Relaxed structures: ZrW2MoN4

A uniaxial stress strained ZrW2MoN4 along [11-20]. Positive strain is tensile. The atoms and the rest of the lattice relaxed, so that the only stress is the imposed one.

ZrW2MoN4 (P3m1), unstable to distortion according to a learned potential, relaxed in PBEsol (VASP):
{"group": "P3m1", "cell": {"a": 2.876, "c": 11.58}, "sites": [["Mo", "1a", 0, 0, 0.0039], ["N", "1b", "1/3", "2/3", 0.3712], ["N", "1b", "1/3", "2/3", 0.8873], ["N", "1c", "2/3", "1/3", 0.1295], ["N", "1c", "2/3", "1/3", 0.6132], ["W", "1a", 0, 0, 0.2483], ["W", "1a", 0, 0, 0.4954], ["Zr", "1a", 0, 0, 0.7512]]}

ZrW2MoN4 (P3m1), +1% uniaxial strain along [11-20], relaxed in r2SCAN (VASP):
{"group": "Cm", "cell": {"a": 4.998, "b": 2.923, "c": 11.627, "beta": 90.02}, "sites": [["Mo", "2a", 0, 0, 0.0039], ["N", "2a", 0.1649, 0.5, 0.613], ["N", "2a", 0.165, 0.5, 0.1303], ["N", "2a", 0.3346, 0, 0.8869], ["N", "2a", 0.3354, 0, 0.3711], ["W", "2a", 0, 0, 0.4953], ["W", "2a", 0.0002, 0, 0.2483], ["Zr", "2a", 0.4998, 0.5, 0.7511]]}

ZrW2MoN4 (P3m1), +1% uniaxial strain along [11-20], relaxed in PBEsol (VASP):
{"group": "Cm", "cell": {"a": 4.967, "b": 2.905, "c": 11.559, "beta": 90.02}, "sites": [["Mo", "2a", 0.5, 0.5, 0.004], ["N", "2a", 0.1649, 0.5, 0.6132], ["N", "2a", 0.165, 0.5, 0.1296], ["N", "2a", 0.3347, 0, 0.8873], ["N", "2a", 0.3354, 0, 0.3711], ["W", "2a", 0, 0, 0.4953], ["W", "2a", 0.0002, 0, 0.2483], ["Zr", "2a", 0.4998, 0.5, 0.7512]]}

ZrW2MoN4 (P3m1), +2% uniaxial strain along [11-20], relaxed in r2SCAN (VASP):
{"group": "Cm", "cell": {"a": 4.983, "b": 2.952, "c": 11.604, "beta": 90.04}, "sites": [["Mo", "2a", 0.5, 0.5, 0.0039], ["N", "2a", 0.1633, 0.5, 0.613], ["N", "2a", 0.1633, 0.5, 0.1304], ["N", "2a", 0.3359, 0, 0.8869], ["N", "2a", 0.3374, 0, 0.3711], ["W", "2a", 0.0001, 0, 0.4952], ["W", "2a", 0.0004, 0, 0.2483], ["Zr", "2a", 0.4996, 0.5, 0.7512]]}

ZrW2MoN4 (P3m1), +2% uniaxial strain along [11-20], relaxed in PBEsol (VASP):
{"group": "Cm", "cell": {"a": 4.951, "b": 2.934, "c": 11.538, "beta": 90.04}, "sites": [["Mo", "2a", 0.4999, 0.5, 0.004], ["N", "2a", 0.1632, 0.5, 0.6132], ["N", "2a", 0.1633, 0.5, 0.1297], ["N", "2a", 0.336, 0, 0.8872], ["N", "2a", 0.3373, 0, 0.3711], ["W", "2a", 0.0001, 0, 0.4953], ["W", "2a", 0.0004, 0, 0.2483], ["Zr", "2a", 0.4996, 0.5, 0.7512]]}

ZrW2MoN4 (P3m1), +3% uniaxial strain along [11-20], relaxed in r2SCAN (VASP):
{"group": "Cm", "cell": {"a": 4.968, "b": 2.981, "c": 11.581, "beta": 90.06}, "sites": [["Mo", "2a", 0.4999, 0.5, 0.004], ["N", "2a", 0.1616, 0.5, 0.1305], ["N", "2a", 0.1618, 0.5, 0.613], ["N", "2a", 0.3372, 0, 0.8868], ["N", "2a", 0.3393, 0, 0.3711], ["W", "2a", 0.0002, 0, 0.4951], ["W", "2a", 0.0006, 0, 0.2483], ["Zr", "2a", 0.4995, 0.5, 0.7512]]}

ZrW2MoN4 (P3m1), +3% uniaxial strain along [11-20], relaxed in PBEsol (VASP):
{"group": "Cm", "cell": {"a": 4.936, "b": 2.963, "c": 11.516, "beta": 90.05}, "sites": [["Mo", "2a", 0.4998, 0.5, 0.0041], ["N", "2a", 0.1616, 0.5, 0.1298], ["N", "2a", 0.1616, 0.5, 0.6132], ["N", "2a", 0.3374, 0, 0.8871], ["N", "2a", 0.3392, 0, 0.3711], ["W", "2a", 0.0002, 0, 0.4952], ["W", "2a", 0.0006, 0, 0.2483], ["Zr", "2a", 0.4995, 0.5, 0.7512]]}

ZrW2MoN4 (P3m1), +3% uniaxial strain along [11-20], other dimensions held, relaxed in r2SCAN (VASP):
{"group": "Cm", "cell": {"a": 5.013, "b": 2.981, "c": 11.649, "beta": 90.0}, "sites": [["Mo", "2a", 0.4999, 0.5, 0.004], ["N", "2a", 0.1629, 0.5, 0.6125], ["N", "2a", 0.163, 0.5, 0.131], ["N", "2a", 0.3361, 0, 0.8871], ["N", "2a", 0.3378, 0, 0.371], ["W", "2a", 0.0001, 0, 0.495], ["W", "2a", 0.0006, 0, 0.2483], ["Zr", "2a", 0.4995, 0.5, 0.7511]]}

ZrW2MoN4 (P3m1), +3% uniaxial strain along [11-20], other dimensions held, relaxed in PBEsol (VASP):
{"group": "Cm", "cell": {"a": 4.982, "b": 2.963, "c": 11.58, "beta": 90.0}, "sites": [["Mo", "2a", 0.4999, 0.5, 0.0041], ["N", "2a", 0.1629, 0.5, 0.6127], ["N", "2a", 0.163, 0.5, 0.1302], ["N", "2a", 0.3362, 0, 0.8875], ["N", "2a", 0.3377, 0, 0.371], ["W", "2a", 0.0001, 0, 0.4951], ["W", "2a", 0.0005, 0, 0.2483], ["Zr", "2a", 0.4995, 0.5, 0.7512]]}
